Relaxed structures: TaNb2MoS8

In TaNb2MoS8, one Ta atom in 4 was replaced by Sc or Sb. All runs used one cell of 48 atoms, in which the atoms and the lattice relaxed.

TaNb2MoS8 (P-6m2), spin-polarized, relaxed in rVV10:
{"group": "P-6m2", "cell": {"a": 3.333, "c": 24.659}, "sites": [["Mo", "1c", "1/3", "2/3", 0], ["Nb", "2g", 0, 0, 0.2492], ["S", "2g", 0, 0, 0.0624], ["S", "2g", 0, 0, 0.4357], ["S", "2h", "1/3", "2/3", 0.1847], ["S", "2h", "1/3", "2/3", 0.3135], ["Ta", "1d", "1/3", "2/3", 0.5]]}

Sc substituting for Ta in TaNb2MoS8 (P-6m2), 1 in 4, spin-polarized, relaxed in rVV10:
{"group": "P-6m2", "cell": {"a": 6.695, "c": 24.638}, "sites": [["Mo", "1a", 0, 0, 0], ["Mo", "3j", 0.5, 0, 0], ["Nb", "2h", "1/3", "2/3", 0.2488], ["Nb", "6n", 0.3341, 0.167, 0.2491], ["S", "2g", 0, 0, 0.1848], ["S", "2g", 0, 0, 0.3131], ["S", "2h", "1/3", "2/3", 0.0623], ["S", "2h", "1/3", "2/3", 0.438], ["S", "6n", 0.0006, 0.5003, 0.3131], ["S", "6n", 0.3333, 0.1667, 0.0623], ["S", "6n", 0.3405, 0.1702, 0.4345], ["S", "6n", 0.5001, 0.0002, 0.1846], ["Sc", "1b", 0, 0, 0.5], ["Ta", "3k", 0.5083, 0.0165, 0.5]]}

Sb substituting for Ta in TaNb2MoS8 (P-6m2), 1 in 4, spin-polarized, relaxed in rVV10:
{"group": "P-6m2", "cell": {"a": 6.72, "c": 24.617}, "sites": [["Mo", "1a", 0, 0, 0], ["Mo", "3j", 0.5, 0, 0], ["Nb", "2h", "1/3", "2/3", 0.2484], ["Nb", "6n", 0.3336, 0.1668, 0.2489], ["S", "2g", 0, 0, 0.1847], ["S", "2g", 0, 0, 0.313], ["S", "2h", "1/3", "2/3", 0.0622], ["S", "2h", "1/3", "2/3", 0.4375], ["S", "6n", 0.0008, 0.5004, 0.3127], ["S", "6n", 0.3333, 0.1666, 0.0622], ["S", "6n", 0.3559, 0.178, 0.4329], ["S", "6n", 0.5002, 0.0004, 0.1845], ["Sb", "1b", 0, 0, 0.5], ["Ta", "3k", 0.5062, 0.0123, 0.5]]}
